Relaxed structures: Si5C7

In Si5C7, one Si atom in 20 (site 5 of 5) was replaced by Al, As or Sn. All runs used one cell of 48 atoms, in which the atoms and the lattice relaxed.

Si5C7 (Pm), relaxed in r2SCAN+D3(BJ):
{"group": "Pm", "cell": {"a": 5.289, "b": 3.004, "c": 7.462, "beta": 90.44}, "sites": [["C", "1a", 0.3476, 0, 0.6042], ["C", "1a", 0.6501, 0, 0.6947], ["C", "1a", 0.6811, 0, 0.9164], ["C", "1a", 0.9673, 0, 0.9894], ["C", "1a", 0.9971, 0, 0.2134], ["C", "1b", 0.1932, 0.5, 0.664], ["C", "1b", 0.4991, 0.5, 0.2547], ["Si", "1a", 0.333, 0, 0.3343], ["Si", "1b", 0.1366, 0.5, 0.9085], ["Si", "1b", 0.5224, 0.5, 0.008], ["Si", "1b", 0.8344, 0.5, 0.606], ["Si", "1b", 0.8379, 0.5, 0.3065]]}

Si5C7 (Pm), relaxed in HISS:
{"group": "Pm", "cell": {"a": 5.265, "b": 2.986, "c": 7.421, "beta": 90.53}, "sites": [["C", "1a", 0.3474, 0, 0.6056], ["C", "1a", 0.6488, 0, 0.6953], ["C", "1a", 0.6819, 0, 0.9157], ["C", "1a", 0.9664, 0, 0.9899], ["C", "1a", 0.997, 0, 0.2121], ["C", "1b", 0.1945, 0.5, 0.6637], ["C", "1b", 0.4995, 0.5, 0.2545], ["Si", "1a", 0.3335, 0, 0.3345], ["Si", "1b", 0.1362, 0.5, 0.9086], ["Si", "1b", 0.523, 0.5, 0.0078], ["Si", "1b", 0.8339, 0.5, 0.6064], ["Si", "1b", 0.838, 0.5, 0.3059]]}

Al substituting for Si (site 5 of 5) in Si5C7 (Pm), 1 in 20, relaxed in r2SCAN:
48
Lattice="5.3208 6.0348 -0.0607 5.3208 -6.0348 -0.0607 -5.2349 0 -7.4175" pbc="T T T"
C 0.265 -3.015 -7.422
C -5.056 -0.003 -7.362
C 0.249 -0.008 -7.38
C 0.249 3.026 -7.38
C 1.781 -3.011 -6.892
C 1.769 -0.001 -6.863
C 1.769 3.019 -6.863
Si -0.628 -4.526 -6.786
Si -0.65 -1.517 -6.783
C -3.539 -0.007 -6.831
Si -0.647 1.509 -6.779
Si -0.65 4.534 -6.783
C 1.935 -3.009 -5.249
C -3.386 -0.008 -5.189
C 1.922 -0.001 -5.212
C 1.922 3.019 -5.212
C -0.974 -1.531 -4.956
C 4.347 -1.486 -5.017
C -0.969 1.509 -4.954
C 4.323 1.509 -5.009
Si 0.987 -4.526 -4.577
C 3.527 -3.009 -4.57
Si 0.938 -1.521 -4.541
C -1.794 -0.009 -4.509
C 3.524 0.005 -4.548
Si 0.939 1.509 -4.541
C 3.524 3.013 -4.548
Si 0.938 4.538 -4.541
Si 3.586 -3.017 -2.546
Si -1.735 0 -2.485
Si 3.58 -0.012 -2.509
Si 3.58 3.029 -2.509
Si 6.192 -1.494 -2.353
Si 0.871 -1.523 -2.292
Si 0.896 1.509 -2.304
Al 6.172 1.509 -2.317
C 2.766 -4.526 -1.932
C 2.673 -1.525 -1.946
C 2.691 1.509 -1.935
C 2.673 4.542 -1.946
C 5.372 -3.022 -1.672
C 5.298 -0.067 -1.615
C 0.051 0.005 -1.612
C 5.298 3.084 -1.615
Si 7.859 -1.499 -0.165
Si 7.848 1.509 -0.156
Si 2.538 -1.519 -0.104
Si 2.544 1.509 -0.098

Al substituting for Si (site 5 of 5) in Si5C7 (Pm), 1 in 20, relaxed in PBEsol:
48
Lattice="5.3101 6.0129 -0.0769 5.3101 -6.0129 -0.0769 -5.2014 0 -7.3829" pbc="T T T"
C 0.307 -3.003 -7.405
C 0.293 -0.008 -7.355
C 0.293 3.015 -7.355
C -5.003 -0.003 -7.328
C 1.801 -2.999 -6.87
Si -0.597 -4.51 -6.762
Si -0.62 -1.512 -6.76
C -3.509 -0.007 -6.793
C 1.79 -0.002 -6.837
Si -0.615 1.503 -6.755
C 1.79 3.009 -6.837
Si -0.62 4.518 -6.76
C 1.957 -2.998 -5.252
C -3.353 -0.009 -5.176
C 1.945 -0.001 -5.211
C 1.945 3.008 -5.211
C 4.323 -1.48 -5.013
C 4.3 1.503 -5.006
C -0.987 -1.527 -4.937
C -0.983 1.503 -4.933
Si 0.987 -4.51 -4.575
C 3.517 -2.997 -4.586
C 3.516 0.006 -4.561
C 3.516 3.001 -4.561
Si 0.935 -1.516 -4.536
C -1.793 -0.009 -4.509
Si 0.937 1.503 -4.537
Si 0.935 4.522 -4.536
Si 3.595 -3.005 -2.561
Si -1.715 -0.002 -2.484
Si 3.589 -0.011 -2.521
Si 3.589 3.017 -2.521
Si 6.182 -1.487 -2.363
Si 0.871 -1.519 -2.286
Si 0.896 1.503 -2.298
Al 6.162 1.503 -2.331
C 2.677 -1.519 -1.962
C 2.677 4.525 -1.962
C 2.771 -4.51 -1.945
C 2.696 1.503 -1.948
C 5.37 -3.011 -1.658
C 5.296 -0.067 -1.593
C 0.06 0.004 -1.581
C 5.296 3.074 -1.593
Si 7.849 -1.493 -0.198
Si 7.836 1.503 -0.186
Si 2.539 -1.513 -0.122
Si 2.545 1.503 -0.112

Al substituting for Si (site 5 of 5) in Si5C7 (Pm), 1 in 20, relaxed in r2SCAN+D3(BJ):
48
Lattice="5.3053 6.0158 -0.0626 5.3053 -6.0158 -0.0626 -5.2168 0 -7.3916" pbc="T T T"
C 0.268 -3.005 -7.399
C 0.253 -0.008 -7.355
C 0.253 3.016 -7.355
C -5.037 -0.003 -7.336
C 1.78 -3.001 -6.869
Si -0.623 -4.512 -6.763
Si -0.645 -1.512 -6.76
C -3.525 -0.007 -6.807
C 1.768 -0.001 -6.84
Si -0.642 1.504 -6.756
C 1.768 3.009 -6.84
Si -0.645 4.52 -6.76
C 1.933 -3 -5.233
C -3.372 -0.008 -5.17
C 1.92 -0.001 -5.195
C 1.92 3.009 -5.195
C 4.334 -1.481 -5
C 4.311 1.504 -4.993
C -0.972 -1.527 -4.938
C -0.966 1.504 -4.936
Si 0.985 -4.512 -4.563
C 3.517 -2.999 -4.556
Si 0.936 -1.516 -4.527
C -1.788 -0.009 -4.494
C 3.515 0.005 -4.534
Si 0.937 1.504 -4.527
C 3.515 3.003 -4.534
Si 0.936 4.524 -4.527
Si 3.577 -3.008 -2.541
Si -1.728 0 -2.478
Si 3.571 -0.011 -2.504
Si 3.571 3.019 -2.504
Si 0.868 -1.519 -2.286
Si 6.173 -1.489 -2.348
Si 0.892 1.504 -2.297
Al 6.153 1.504 -2.312
C 2.758 -4.512 -1.928
C 2.666 -1.52 -1.943
C 2.684 1.504 -1.932
C 2.666 4.528 -1.943
C 5.355 -3.013 -1.668
C 5.281 -0.067 -1.61
C 0.05 0.005 -1.606
C 5.281 3.075 -1.61
Si 7.837 -1.494 -0.169
Si 7.826 1.504 -0.16
Si 2.532 -1.514 -0.107
Si 2.537 1.504 -0.1

As substituting for Si (site 5 of 5) in Si5C7 (Pm), 1 in 20, relaxed in r2SCAN:
48
Lattice="5.3181 6.0159 -0.0168 5.3181 -6.0159 -0.0168 -5.2943 0 -7.493" pbc="T T T"
C 0.197 -3.006 -7.418
C -5.121 -0.002 -7.401
C 0.194 0.003 -7.43
C 0.194 3.005 -7.43
C 1.712 -3.008 -6.893
C -3.606 0 -6.876
C 1.708 -0.002 -6.894
C 1.708 3.01 -6.894
Si -0.706 -4.512 -6.82
Si -0.712 -1.504 -6.815
Si -0.715 1.504 -6.814
Si -0.712 4.512 -6.815
C 1.878 -3.002 -5.227
C -3.44 -0.006 -5.21
C 1.871 -0.001 -5.234
C 1.871 3.009 -5.234
C -1.007 -1.496 -4.983
C 4.311 -1.512 -5
C -1.005 1.504 -4.982
C 4.321 1.504 -4.99
Si 0.895 -4.512 -4.636
Si 0.892 -1.499 -4.551
C 3.488 -0.012 -4.552
C 3.488 3.02 -4.552
Si 0.892 4.507 -4.551
C 3.499 -3.012 -4.546
C -1.819 0.004 -4.529
Si 0.896 1.504 -4.549
Si 3.573 -2.993 -2.519
Si -1.745 -0.014 -2.502
Si 3.528 -0.005 -2.528
Si 3.528 3.013 -2.528
As 6.192 1.504 -2.385
Si 0.879 -1.483 -2.313
Si 6.197 -1.525 -2.33
Si 0.869 1.504 -2.308
C 2.702 -4.512 -1.892
C 2.667 -1.508 -1.913
C 2.667 1.504 -1.919
C 2.667 4.516 -1.913
C 5.338 -3.01 -1.602
C 0.02 0.002 -1.585
C 5.324 -0.031 -1.591
C 5.324 3.039 -1.591
Si 2.541 -1.505 -0.067
Si 7.859 -1.503 -0.084
Si 2.541 1.504 -0.073
Si 7.859 1.504 -0.059

As substituting for Si (site 5 of 5) in Si5C7 (Pm), 1 in 20, relaxed in PBEsol:
48
Lattice="5.304 5.9949 -0.0313 5.304 -5.9949 -0.0313 -5.2598 0 -7.4603" pbc="T T T"
C 0.238 -2.995 -7.397
C -5.066 -0.002 -7.365
C 0.235 0.004 -7.411
C 0.235 2.994 -7.411
C 1.733 -2.997 -6.867
C 1.728 -0.003 -6.867
C 1.728 3 -6.867
Si -0.674 -4.496 -6.798
Si -0.682 -1.498 -6.795
C -3.571 0 -6.835
Si -0.685 1.499 -6.794
Si -0.682 4.495 -6.795
C 1.899 -2.991 -5.228
C -3.405 -0.006 -5.197
C 1.891 -0.001 -5.234
C 1.891 2.999 -5.234
C -1.023 -1.49 -4.965
C 4.281 -1.508 -4.997
C -1.021 1.499 -4.965
C 4.291 1.499 -4.983
Si 0.89 -4.496 -4.634
C 3.481 -3.002 -4.563
C 3.47 -0.012 -4.569
C 3.47 3.01 -4.569
Si 0.887 -1.493 -4.545
C -1.823 0.005 -4.531
Si 0.891 1.499 -4.543
Si 0.887 4.491 -4.545
Si 3.58 -2.984 -2.531
Si -1.724 -0.013 -2.499
Si 3.534 -0.006 -2.543
Si 3.534 3.003 -2.543
As 6.178 1.499 -2.394
Si 0.877 -1.477 -2.305
Si 6.181 -1.521 -2.337
Si 0.868 1.499 -2.3
C 2.705 -4.496 -1.9
C 2.669 -1.504 -1.926
C 2.67 1.499 -1.932
C 2.669 4.501 -1.926
C 5.334 -3 -1.579
C 5.32 -0.031 -1.575
C 5.32 3.028 -1.575
C 0.03 0.002 -1.548
Si 2.541 -1.5 -0.082
Si 7.845 -1.498 -0.113
Si 2.541 1.499 -0.088
Si 7.845 1.499 -0.085

As substituting for Si (site 5 of 5) in Si5C7 (Pm), 1 in 20, relaxed in r2SCAN+D3(BJ):
48
Lattice="5.3023 5.9971 -0.0188 5.3023 -5.9971 -0.0188 -5.2757 0 -7.4664" pbc="T T T"
C 0.2 -2.997 -7.393
C -5.102 -0.002 -7.374
C 0.197 0.003 -7.406
C 0.197 2.996 -7.406
C 1.711 -2.999 -6.869
C -3.591 0 -6.851
C 1.707 -0.002 -6.871
C 1.707 3.001 -6.871
Si -0.7 -4.498 -6.797
Si -0.707 -1.499 -6.792
Si -0.71 1.499 -6.791
Si -0.707 4.498 -6.792
C 1.877 -2.993 -5.21
C -3.425 -0.006 -5.191
C 1.869 -0.001 -5.217
C 1.869 2.999 -5.217
C -1.004 -1.491 -4.965
C 4.298 -1.507 -4.983
C -1.002 1.499 -4.964
C 4.308 1.499 -4.973
Si 0.894 -4.498 -4.621
C 3.488 -3.002 -4.532
Si 0.891 -1.494 -4.536
C -1.814 0.004 -4.513
C 3.478 -0.012 -4.538
Si 0.894 1.499 -4.535
C 3.478 3.01 -4.538
Si 0.891 4.492 -4.536
Si 3.564 -2.984 -2.513
Si -1.738 -0.014 -2.494
Si 3.52 -0.005 -2.523
Si 3.52 3.003 -2.523
As 6.173 1.499 -2.381
Si 0.876 -1.478 -2.306
Si 6.178 -1.521 -2.325
Si 0.866 1.499 -2.301
C 2.695 -4.498 -1.888
C 2.66 -1.504 -1.91
C 2.66 1.499 -1.915
C 2.66 4.502 -1.91
C 5.321 -3.001 -1.597
C 0.019 0.002 -1.578
C 5.307 -0.031 -1.588
C 5.307 3.029 -1.588
Si 2.535 -1.5 -0.069
Si 7.837 -1.498 -0.088
Si 2.535 1.499 -0.075
Si 7.836 1.499 -0.063

Sn substituting for Si (site 5 of 5) in Si5C7 (Pm), 1 in 20, relaxed in r2SCAN:
48
Lattice="5.3376 6.066 -0.0239 5.3376 -6.066 -0.0239 -5.3038 0 -7.5154" pbc="T T T"
C 0.212 -3.033 -7.477
C -5.126 0 -7.453
C 0.181 -0.018 -7.418
C 0.181 3.051 -7.418
C 1.74 -3.022 -6.951
Si -0.705 -4.55 -6.858
C -3.598 -0.011 -6.927
C 1.715 -0.001 -6.912
C 1.715 3.034 -6.912
Si -0.71 -1.537 -6.834
Si -0.707 1.517 -6.831
Si -0.71 4.57 -6.834
C 1.898 -3.019 -5.294
C -3.439 -0.014 -5.27
C 1.883 -0.002 -5.238
C 1.883 3.035 -5.238
C -1.003 -1.546 -5.003
C 4.335 -1.487 -5.027
C -0.995 1.517 -5.002
C 4.333 1.517 -5.045
Si 0.931 -4.55 -4.744
C 3.515 -3.031 -4.577
Si 0.905 -1.528 -4.571
C -1.823 -0.002 -4.553
C 3.521 -0.005 -4.559
Si 0.914 1.517 -4.568
C 3.521 3.038 -4.559
Si 0.905 4.561 -4.571
Si 3.609 -3.03 -2.532
Si -1.729 -0.003 -2.508
Si 3.547 -0.029 -2.5
Si 3.547 3.063 -2.5
Sn 6.183 1.517 -2.42
Si 0.863 -1.502 -2.301
Si 6.2 -1.531 -2.325
Si 0.892 1.517 -2.317
C 7.998 -1.483 -1.959
C 2.849 -4.55 -1.875
C 2.66 -1.55 -1.935
C 2.692 1.517 -1.927
C 5.391 -3.046 -1.642
C 0.053 0.013 -1.618
C 5.263 -0.14 -1.541
C 5.263 3.173 -1.541
Si 2.544 -1.534 -0.082
Si 7.882 -1.499 -0.106
Si 2.553 1.517 -0.08
Si 7.889 1.517 -0.074

Sn substituting for Si (site 5 of 5) in Si5C7 (Pm), 1 in 20, relaxed in PBEsol:
48
Lattice="5.3211 6.0446 -0.0392 5.3211 -6.0446 -0.0392 -5.2657 0 -7.4811" pbc="T T T"
C 0.256 -3.022 -7.455
C -5.065 -0.001 -7.415
C 0.228 -0.017 -7.389
C 0.228 3.039 -7.389
C 1.762 -3.01 -6.925
C -3.559 -0.012 -6.886
C 1.738 -0.002 -6.882
C 1.738 3.024 -6.882
Si -0.674 -4.533 -6.841
Si -0.677 -1.532 -6.813
Si -0.673 1.511 -6.807
Si -0.677 4.554 -6.813
C 1.921 -3.006 -5.292
C -3.4 -0.016 -5.253
C 1.906 -0.001 -5.235
C 1.906 3.023 -5.235
C -1.019 -1.54 -4.986
C 4.303 -1.482 -5.025
C -1.011 1.511 -4.982
C 4.297 1.511 -5.045
Si 0.923 -4.533 -4.75
C 3.497 -3.019 -4.595
Si 0.899 -1.522 -4.564
C -1.825 -0.004 -4.555
C 3.503 0 -4.576
Si 0.909 1.511 -4.562
C 3.503 3.022 -4.576
Si 0.899 4.544 -4.564
Si 3.612 -3.018 -2.549
Si -1.709 -0.004 -2.509
Si 3.552 -0.028 -2.511
Si 3.552 3.05 -2.511
Sn 6.157 1.511 -2.439
Si 0.859 -1.498 -2.292
Si 6.18 -1.525 -2.331
Si 0.891 1.511 -2.308
C 2.66 -1.545 -1.952
C 7.981 -1.478 -1.991
C 2.842 -4.533 -1.893
C 2.693 1.511 -1.939
C 5.384 -3.036 -1.621
C 0.062 0.014 -1.582
C 5.257 -0.139 -1.516
C 5.257 3.161 -1.516
Si 2.545 -1.529 -0.1
Si 7.866 -1.493 -0.14
Si 2.553 1.511 -0.093
Si 7.869 1.511 -0.107

Sn substituting for Si (site 5 of 5) in Si5C7 (Pm), 1 in 20, relaxed in r2SCAN+D3(BJ):
48
Lattice="5.3219 6.0476 -0.0257 5.3219 -6.0476 -0.0257 -5.2855 0 -7.4894" pbc="T T T"
C 0.215 -3.024 -7.453
C -5.107 0 -7.427
C 0.184 -0.018 -7.392
C 0.184 3.041 -7.392
C 1.739 -3.012 -6.929
C -3.583 -0.011 -6.903
C 1.714 -0.001 -6.889
C 1.714 3.025 -6.889
Si -0.699 -4.536 -6.836
Si -0.705 -1.532 -6.812
Si -0.702 1.512 -6.808
Si -0.705 4.556 -6.812
C 1.897 -3.009 -5.278
C -3.425 -0.015 -5.252
C 1.881 -0.002 -5.221
C 1.881 3.026 -5.221
C -1 -1.542 -4.985
C 4.322 -1.481 -5.011
C -0.992 1.512 -4.983
C 4.319 1.512 -5.028
Si 0.929 -4.536 -4.731
C 3.504 -3.022 -4.564
Si 0.903 -1.524 -4.557
Si 0.912 1.512 -4.554
Si 0.903 4.548 -4.557
C -1.818 -0.002 -4.538
C 3.511 -0.004 -4.545
C 3.511 3.028 -4.545
Si 3.6 -3.021 -2.527
Si -1.722 -0.003 -2.501
Si 3.538 -0.029 -2.494
Si 3.538 3.053 -2.494
Sn 6.164 1.512 -2.416
Si 0.86 -1.498 -2.294
Si 6.182 -1.526 -2.32
Si 0.889 1.512 -2.31
C 7.975 -1.478 -1.958
C 2.842 -4.536 -1.871
C 2.653 -1.546 -1.932
C 2.685 1.512 -1.924
C 5.374 -3.037 -1.638
C 0.053 0.013 -1.612
C 5.246 -0.14 -1.535
C 5.246 3.164 -1.535
Si 2.538 -1.53 -0.085
Si 7.86 -1.494 -0.11
Si 2.547 1.512 -0.082
Si 7.867 1.512 -0.077

Sn substituting for Si (site 5 of 5) in Si5C7 (Pm), 1 in 20, relaxed in HISS:
48
Lattice="5.2968 6.0115 -0.0296 5.2968 -6.0115 -0.0296 -5.2549 0 -7.4435" pbc="T T T"
C 0.225 -3.006 -7.412
C -5.072 0 -7.382
C 0.195 -0.017 -7.356
C 0.195 3.023 -7.356
C 1.732 -2.995 -6.884
C -3.565 -0.011 -6.855
Si -0.689 -4.509 -6.798
Si -0.693 -1.521 -6.774
C 1.708 -0.001 -6.847
Si -0.69 1.503 -6.771
C 1.708 3.007 -6.847
Si -0.693 4.527 -6.774
C 1.899 -2.991 -5.251
C -3.397 -0.015 -5.221
C 1.887 -0.001 -5.198
C 1.887 3.007 -5.198
C -1 -1.521 -4.954
C 4.297 -1.484 -4.984
C -0.989 1.503 -4.954
C 4.296 1.503 -5.001
Si 0.932 -4.509 -4.7
C 3.493 -2.999 -4.552
Si 0.904 -1.512 -4.535
C -1.804 -0.007 -4.522
C 3.493 -0.003 -4.534
Si 0.914 1.503 -4.532
C 3.493 3.008 -4.534
Si 0.904 4.518 -4.535
Si 3.582 -3.003 -2.517
Si -1.714 -0.003 -2.487
Si 3.519 -0.029 -2.488
Si 3.519 3.035 -2.488
Sn 6.138 1.503 -2.399
Si 0.856 -1.488 -2.278
Si 6.153 -1.518 -2.307
Si 0.885 1.503 -2.292
C 7.936 -1.47 -1.951
C 2.823 -4.509 -1.864
C 2.64 -1.536 -1.921
C 2.671 1.503 -1.914
C 5.35 -3.019 -1.621
C 0.053 0.013 -1.592
C 5.225 -0.134 -1.53
C 5.225 3.14 -1.53
Si 2.523 -1.52 -0.084
Si 7.82 -1.486 -0.113
Si 2.531 1.503 -0.082
Si 7.828 1.503 -0.082
